Relaxed structures: LaScAgGa

Films of LaScAgGa with (110) faces were cut to different thicknesses. Each has the bulk's composition, and bare surfaces. The in-plane lattice was held at the bulk's, and all atoms relaxed.

The (110) surface of LaScAgGa (F-43m), 5.1 Å film, relaxed in r2SCAN:
8
Lattice="7.2416 0 0 0 5.1206 0 0 0 15.5283" pbc="T T F"
La 3.546 2.56 5.971
Ga 1.424 0 6.703
Ag 5.844 0 6.698
Sc 0.048 2.56 7.124
Sc 3.669 0 8.404
Ag 2.224 2.56 8.83
Ga 5.045 2.56 8.825
La 7.167 0 9.557

The (110) surface of LaScAgGa (F-43m), 5.1 Å film, relaxed in PBEsol:
8
Lattice="7.1512 0 0 0 5.0566 0 0 0 15.5283" pbc="T T F"
La 3.51 2.528 6.012
Ga 1.431 0 6.705
Ag 5.763 0 6.762
Sc 0.022 2.528 7.061
Sc 3.598 0 8.467
Ag 2.188 2.528 8.766
Ga 5.007 2.528 8.823
La 7.086 0 9.516

The (110) surface of LaScAgGa (F-43m), 5.1 Å film, relaxed in r2SCAN+SOC:
8
Lattice="7.2399 0 0 0 5.1194 0 0 0 15.5283" pbc="T T F"
La 3.547 2.56 5.97
Ga 1.423 0 6.703
Ag 5.843 0 6.701
Sc 0.047 2.56 7.124
Sc 3.667 0 8.404
Ag 2.223 2.56 8.828
Ga 5.043 2.56 8.825
La 7.167 0 9.558

The (110) surface of LaScAgGa (F-43m), 7.6 Å film, relaxed in r2SCAN:
12
Lattice="7.2416 0 0 0 5.1206 0 0 0 18.0566" pbc="T T F"
La 3.528 2.56 6.27
Ga 1.638 0 6.382
Ag 5.49 0 6.719
Sc 7.23 2.56 6.808
La 0.109 0 9.028
Sc 3.708 0 9.028
Ag 2.194 2.56 9.028
Ga 5.285 2.56 9.028
Sc 7.23 2.56 11.249
Ag 5.49 0 11.338
Ga 1.638 0 11.675
La 3.528 2.56 11.787

The (110) surface of LaScAgGa (F-43m), 7.6 Å film, relaxed in PBEsol:
12
Lattice="7.1512 0 0 0 5.0566 0 0 0 18.0566" pbc="T T F"
La 3.507 2.528 6.302
Ga 1.666 0 6.466
Ag 5.386 0 6.765
Sc 7.131 2.528 6.83
La 0.091 0 9.028
Sc 3.624 0 9.028
Ag 2.173 2.528 9.028
Ga 5.213 2.528 9.028
Sc 7.131 2.528 11.226
Ag 5.386 0 11.292
Ga 1.666 0 11.59
La 3.507 2.528 11.754

The (110) surface of LaScAgGa (F-43m), 7.6 Å film, relaxed in r2SCAN+SOC:
12
Lattice="7.2399 0 0 0 5.1194 0 0 0 18.0566" pbc="T T F"
La 3.528 2.56 6.269
Ga 1.634 0 6.378
Ag 5.491 0 6.721
Sc 7.228 2.56 6.807
La 0.111 0 9.028
Sc 3.709 0 9.028
Ag 2.195 2.56 9.028
Ga 5.284 2.56 9.028
Sc 7.228 2.56 11.249
Ag 5.491 0 11.335
Ga 1.634 0 11.678
La 3.528 2.56 11.787

The (110) surface of LaScAgGa (F-43m), 10.1 Å film, relaxed in r2SCAN:
16
Lattice="7.2416 0 0 0 5.1206 0 0 0 20.5849" pbc="T T F"
La 3.572 2.56 6.077
Ga 1.639 0 6.494
Sc 0.02 2.56 6.611
Ag 5.641 0 6.667
Ag 1.972 2.56 8.644
Sc 3.597 0 8.812
Ga 5.323 2.56 8.766
La 7.202 0 9.281
La 3.581 2.56 11.304
Ga 1.702 0 11.819
Sc 7.218 2.56 11.773
Ag 5.593 0 11.941
Ag 2.02 2.56 13.918
Sc 3.641 0 13.974
Ga 5.259 2.56 14.091
La 7.193 0 14.508

The (110) surface of LaScAgGa (F-43m), 10.1 Å film, relaxed in PBEsol:
16
Lattice="7.1512 0 0 0 5.0566 0 0 0 20.5849" pbc="T T F"
La 3.555 2.528 6.153
Ga 1.66 0 6.586
Sc 0.011 2.528 6.642
Ag 5.506 0 6.766
Ag 1.948 2.528 8.668
Ga 5.265 2.528 8.788
Sc 3.539 0 8.936
La 7.121 0 9.275
La 3.545 2.528 11.31
Sc 7.114 2.528 11.649
Ga 1.69 0 11.797
Ag 5.524 0 11.917
Ag 1.931 2.528 13.819
Sc 3.587 0 13.943
Ga 5.235 2.528 13.999
La 7.131 0 14.432

The (110) surface of LaScAgGa (F-43m), 10.1 Å film, relaxed in r2SCAN+SOC:
16
Lattice="7.2399 0 0 0 5.1194 0 0 0 20.5849" pbc="T T F"
La 3.573 2.56 6.075
Ga 1.637 0 6.493
Sc 0.02 2.56 6.611
Ag 5.639 0 6.669
Ag 1.974 2.56 8.642
Sc 3.596 0 8.812
Ga 5.321 2.56 8.765
La 7.2 0 9.282
La 3.58 2.56 11.303
Ga 1.701 0 11.82
Sc 7.216 2.56 11.773
Ag 5.593 0 11.943
Ag 2.019 2.56 13.916
Sc 3.64 0 13.974
Ga 5.257 2.56 14.092
La 7.192 0 14.51

The (110) surface of LaScAgGa (F-43m), 12.6 Å film, relaxed in r2SCAN:
20
Lattice="7.2416 0 0 0 5.1206 0 0 0 23.1132" pbc="T T F"
La 3.626 2.56 6.152
Ga 1.646 0 6.509
Ag 5.687 0 6.704
Sc 0.031 2.56 6.759
Ag 2.071 2.56 8.723
Sc 3.64 0 8.827
Ga 5.288 2.56 8.902
La 0.011 0 9.291
Ga 1.929 0 11.557
Ag 5.112 0 11.557
La 3.465 2.56 11.557
Sc 7.046 2.56 11.557
La 0.011 0 13.822
Ga 5.288 2.56 14.211
Sc 3.64 0 14.286
Ag 2.071 2.56 14.391
Ag 5.687 0 16.41
Sc 0.031 2.56 16.354
Ga 1.646 0 16.604
La 3.626 2.56 16.961

The (110) surface of LaScAgGa (F-43m), 12.6 Å film, relaxed in PBEsol:
20
Lattice="7.1512 0 0 0 5.0566 0 0 0 23.1132" pbc="T T F"
La 3.594 2.528 6.215
Ga 1.63 0 6.588
Ag 5.596 0 6.79
Sc 0.018 2.528 6.806
Ag 2.053 2.528 8.744
Sc 3.583 0 8.878
Ga 5.224 2.528 8.927
La 0.013 0 9.331
Ga 1.925 0 11.557
Ag 5.034 0 11.557
La 3.428 2.528 11.557
Sc 6.975 2.528 11.557
La 0.013 0 13.782
Sc 3.583 0 14.235
Ga 5.224 2.528 14.186
Ag 2.053 2.528 14.369
Ag 5.596 0 16.323
Sc 0.018 2.528 16.307
Ga 1.63 0 16.525
La 3.594 2.528 16.898

The (110) surface of LaScAgGa (F-43m), 12.6 Å film, relaxed in r2SCAN+SOC:
20
Lattice="7.2399 0 0 0 5.1194 0 0 0 23.1132" pbc="T T F"
La 3.626 2.56 6.152
Ga 1.643 0 6.509
Ag 5.686 0 6.706
Sc 0.03 2.56 6.759
Ag 2.072 2.56 8.721
Sc 3.639 0 8.827
Ga 5.287 2.56 8.902
La 0.012 0 9.293
Ga 1.93 0 11.557
Ag 5.11 0 11.557
La 3.464 2.56 11.557
Sc 7.044 2.56 11.557
La 0.012 0 13.821
Ga 5.287 2.56 14.211
Sc 3.639 0 14.286
Ag 2.072 2.56 14.393
Ag 5.686 0 16.407
Sc 0.03 2.56 16.354
Ga 1.643 0 16.604
La 3.626 2.56 16.962
